Crystal record: TiMo3C2P2 (P3m1)

This crystal was modelled from TiV3C2P2 (P3m1) by replacing V by Mo.

Method
r2SCAN: meta-GGA DFT, gave the structure
HSE06: hybrid DFT, relaxed for itself
PBEsol: plane-wave DFT, relaxed for itself

Computing times, on virtual CPUs of a shared AMD EPYC server
Method | k-points | One run
r2SCAN | 14×14×4 | 82 s on 1 CPU
PBEsol | 14×14×4 | 51 s on 1 CPU
r2SCAN+SOC | 14×14×4 | 3 min on 1 CPU
HSE06 | 11×11×3 | 66 s on 4 CPUs
HSE03+SOC | 11×11×3 | 2.4 min on 16 CPUs
One run is the wall time to compute the 8-atom cell from scratch, at fixed geometry with those k-points, plus any analysis of its bands, orbitals and charges, which differs between methods.

The formation energy's elemental references include diamond-cubic C and orthorhombic P. HSE06 tends to make a metal's bands too wide and its moments too large, so a GGA is often nearer to measurement. The density of states is a broadened average over interpolated bands, and can be 20% or more from the value at the Fermi level itself.

Structure
The crystal is trigonal (P3m1). Its primitive cell in POSCAR format:
TiMo3C2P2
1.0
3.2098 0 0
-1.6049 2.7798 0
0 0 11.2843
C P Ti Mo
2 2 1 3
Direct
0.6667 0.3333 0.4023
0.6667 0.3333 0.9044
0 0 0.652
0.3333 0.6667 0.1529
0 0 0.0018
0 0 0.3039
0.3333 0.6667 0.4949
0.3333 0.6667 0.8047

Properties
Property | Method and value
Formation energy (eV/atom) | r2SCAN gives −0.507, HSE06 gives −0.483, PBEsol gives −0.536
Volume per atom (Å³) | r2SCAN gives 12.59, HSE06 gives 12.31, PBEsol gives 12.28
Bulk modulus (GPa) | HSE06 gives 248, PBEsol gives 239
Density of states at E_F (states/eV per atom) | r2SCAN gives 0.48, HSE06 gives 0.36, PBEsol gives 0.51
Shear modulus (GPa) | HSE06 gives 106, PBEsol gives 111
Debye temperature from elasticity (K) | HSE06 gives 558, PBEsol gives 568

It has no band gap in r2SCAN, and the states at the Fermi level are mainly Mo d. It has none in HSE06 or HSE03+SOC either.

Stability
At 0 K, PBEsol finds an imaginary vibration in a supercell of 400 atoms, which may only come from too few k-points, though HSE06 finds no imaginary vibration at the zone centre.